Relaxed structures: Al2PAs

Biaxial strain was applied to Al2PAs in the (0001) plane. Positive strain is tensile. The atoms and the rest of the lattice relaxed, so that the only stress is the imposed one.

Al2PAs (P3m1), relaxed in r2SCAN (VASP):
{"group": "P3m1", "cell": {"a": 3.932, "c": 6.466}, "sites": [["Al", "1a", 0, 0, 0.5077], ["Al", "1c", "2/3", "1/3", 0.9929], ["As", "1c", "2/3", "1/3", 0.3737], ["P", "1a", 0, 0, 0.8756]]}

Al2PAs (P3m1), relaxed in HSE06 (VASP):
{"group": "P3m1", "cell": {"a": 3.932, "c": 6.46}, "sites": [["Al", "1a", 0, 0, 0.5077], ["Al", "1c", "2/3", "1/3", 0.9927], ["As", "1c", "2/3", "1/3", 0.3738], ["P", "1a", 0, 0, 0.8758]]}

Al2PAs (P3m1), relaxed in r2SCANh (VASP):
{"group": "P3m1", "cell": {"a": 3.925, "c": 6.455}, "sites": [["Al", "1a", 0, 0, 0.5075], ["Al", "1c", "2/3", "1/3", 0.9931], ["As", "1c", "2/3", "1/3", 0.3738], ["P", "1a", 0, 0, 0.8756]]}

Al2PAs (P3m1), -2.4% biaxial strain in the (0001) plane, relaxed in r2SCAN (VASP):
{"group": "P3m1", "cell": {"a": 3.838, "c": 6.539}, "sites": [["Al", "1a", 0, 0, 0.5105], ["Al", "1c", "2/3", "1/3", 0.9957], ["As", "1c", "2/3", "1/3", 0.3707], ["P", "1a", 0, 0, 0.8731]]}

Al2PAs (P3m1), -2.4% biaxial strain in the (0001) plane, relaxed in PBEsol (GPAW):
{"group": "P3m1", "cell": {"a": 3.842, "c": 6.553}, "sites": [["Al", "1a", 0, 0, 0.511], ["Al", "1c", "2/3", "1/3", 0.9955], ["As", "1c", "2/3", "1/3", 0.3703], ["P", "1a", 0, 0, 0.8732]]}

Al2PAs (P3m1), -2.4% biaxial strain in the (0001) plane, relaxed in HSE06 (VASP):
{"group": "P3m1", "cell": {"a": 3.838, "c": 6.537}, "sites": [["Al", "1a", 0, 0, 0.5105], ["Al", "1c", "2/3", "1/3", 0.9955], ["As", "1c", "2/3", "1/3", 0.3708], ["P", "1a", 0, 0, 0.8732]]}

Al2PAs (P3m1), -2.4% biaxial strain in the (0001) plane, relaxed in r2SCANh (VASP):
{"group": "P3m1", "cell": {"a": 3.831, "c": 6.529}, "sites": [["Al", "1a", 0, 0, 0.5103], ["Al", "1c", "2/3", "1/3", 0.9958], ["As", "1c", "2/3", "1/3", 0.3707], ["P", "1a", 0, 0, 0.8731]]}

Al2PAs (P3m1), -1.2% biaxial strain in the (0001) plane, relaxed in r2SCAN (VASP):
{"group": "P3m1", "cell": {"a": 3.885, "c": 6.502}, "sites": [["Al", "1a", 0, 0, 0.5091], ["Al", "1c", "2/3", "1/3", 0.9942], ["As", "1c", "2/3", "1/3", 0.3723], ["P", "1a", 0, 0, 0.8744]]}

Al2PAs (P3m1), -1.2% biaxial strain in the (0001) plane, relaxed in PBEsol (GPAW):
{"group": "P3m1", "cell": {"a": 3.889, "c": 6.51}, "sites": [["Al", "1a", 0, 0, 0.5095], ["Al", "1c", "2/3", "1/3", 0.994], ["As", "1c", "2/3", "1/3", 0.3719], ["P", "1a", 0, 0, 0.8746]]}

Al2PAs (P3m1), -1.2% biaxial strain in the (0001) plane, relaxed in HSE06 (VASP):
{"group": "P3m1", "cell": {"a": 3.885, "c": 6.498}, "sites": [["Al", "1a", 0, 0, 0.509], ["Al", "1c", "2/3", "1/3", 0.9941], ["As", "1c", "2/3", "1/3", 0.3723], ["P", "1a", 0, 0, 0.8746]]}

Al2PAs (P3m1), -1.2% biaxial strain in the (0001) plane, relaxed in r2SCANh (VASP):
{"group": "P3m1", "cell": {"a": 3.878, "c": 6.491}, "sites": [["Al", "1a", 0, 0, 0.509], ["Al", "1c", "2/3", "1/3", 0.9944], ["As", "1c", "2/3", "1/3", 0.3723], ["P", "1a", 0, 0, 0.8744]]}

Al2PAs (P3m1), +1.2% biaxial strain in the (0001) plane, relaxed in r2SCAN (VASP):
{"group": "P3m1", "cell": {"a": 3.979, "c": 6.432}, "sites": [["Al", "1a", 0, 0, 0.5065], ["Al", "1c", "2/3", "1/3", 0.9917], ["As", "1c", "2/3", "1/3", 0.3751], ["P", "1a", 0, 0, 0.8767]]}

Al2PAs (P3m1), +1.2% biaxial strain in the (0001) plane, relaxed in PBEsol (GPAW):
{"group": "P3m1", "cell": {"a": 3.984, "c": 6.429}, "sites": [["Al", "1a", 0, 0, 0.5066], ["Al", "1c", "2/3", "1/3", 0.991], ["As", "1c", "2/3", "1/3", 0.375], ["P", "1a", 0, 0, 0.8773]]}

Al2PAs (P3m1), +1.2% biaxial strain in the (0001) plane, relaxed in HSE06 (VASP):
{"group": "P3m1", "cell": {"a": 3.979, "c": 6.425}, "sites": [["Al", "1a", 0, 0, 0.5064], ["Al", "1c", "2/3", "1/3", 0.9915], ["As", "1c", "2/3", "1/3", 0.3752], ["P", "1a", 0, 0, 0.8769]]}

Al2PAs (P3m1), +1.2% biaxial strain in the (0001) plane, relaxed in r2SCANh (VASP):
{"group": "P3m1", "cell": {"a": 3.972, "c": 6.42}, "sites": [["Al", "1a", 0, 0, 0.5062], ["Al", "1c", "2/3", "1/3", 0.9919], ["As", "1c", "2/3", "1/3", 0.3752], ["P", "1a", 0, 0, 0.8767]]}

Al2PAs (P3m1), +2.4% biaxial strain in the (0001) plane, relaxed in r2SCAN (VASP):
{"group": "P3m1", "cell": {"a": 4.026, "c": 6.4}, "sites": [["Al", "1a", 0, 0, 0.5053], ["Al", "1c", "2/3", "1/3", 0.9907], ["As", "1c", "2/3", "1/3", 0.3764], ["P", "1a", 0, 0, 0.8777]]}

Al2PAs (P3m1), +2.4% biaxial strain in the (0001) plane, relaxed in HSE06 (VASP):
{"group": "P3m1", "cell": {"a": 4.027, "c": 6.391}, "sites": [["Al", "1a", 0, 0, 0.5052], ["Al", "1c", "2/3", "1/3", 0.9903], ["As", "1c", "2/3", "1/3", 0.3765], ["P", "1a", 0, 0, 0.8779]]}

Al2PAs (P3m1), +2.4% biaxial strain in the (0001) plane, relaxed in r2SCANh (VASP):
{"group": "P3m1", "cell": {"a": 4.019, "c": 6.387}, "sites": [["Al", "1a", 0, 0, 0.5051], ["Al", "1c", "2/3", "1/3", 0.9908], ["As", "1c", "2/3", "1/3", 0.3764], ["P", "1a", 0, 0, 0.8777]]}

Al2PAs (P3m1), +2.4% biaxial strain in the (0001) plane, other dimensions held, relaxed in r2SCAN (VASP):
{"group": "P3m1", "cell": {"a": 4.026, "c": 6.466}, "sites": [["Al", "1a", 0, 0, 0.506], ["Al", "1c", "2/3", "1/3", 0.9915], ["As", "1c", "2/3", "1/3", 0.3757], ["P", "1a", 0, 0, 0.8768]]}

Al2PAs (P3m1), +2.4% biaxial strain in the (0001) plane, other dimensions held, relaxed in PBEsol (GPAW):
{"group": "P3m1", "cell": {"a": 4.031, "c": 6.469}, "sites": [["Al", "1a", 0, 0, 0.5062], ["Al", "1c", "2/3", "1/3", 0.9908], ["As", "1c", "2/3", "1/3", 0.3756], ["P", "1a", 0, 0, 0.8773]]}

Al2PAs (P3m1), +2.4% biaxial strain in the (0001) plane, other dimensions held, relaxed in HSE06 (VASP):
{"group": "P3m1", "cell": {"a": 4.027, "c": 6.46}, "sites": [["Al", "1a", 0, 0, 0.506], ["Al", "1c", "2/3", "1/3", 0.9912], ["As", "1c", "2/3", "1/3", 0.3758], ["P", "1a", 0, 0, 0.877]]}

Al2PAs (P3m1), +2.4% biaxial strain in the (0001) plane, other dimensions held, relaxed in r2SCANh (VASP):
{"group": "P3m1", "cell": {"a": 4.019, "c": 6.455}, "sites": [["Al", "1a", 0, 0, 0.5058], ["Al", "1c", "2/3", "1/3", 0.9916], ["As", "1c", "2/3", "1/3", 0.3758], ["P", "1a", 0, 0, 0.8768]]}
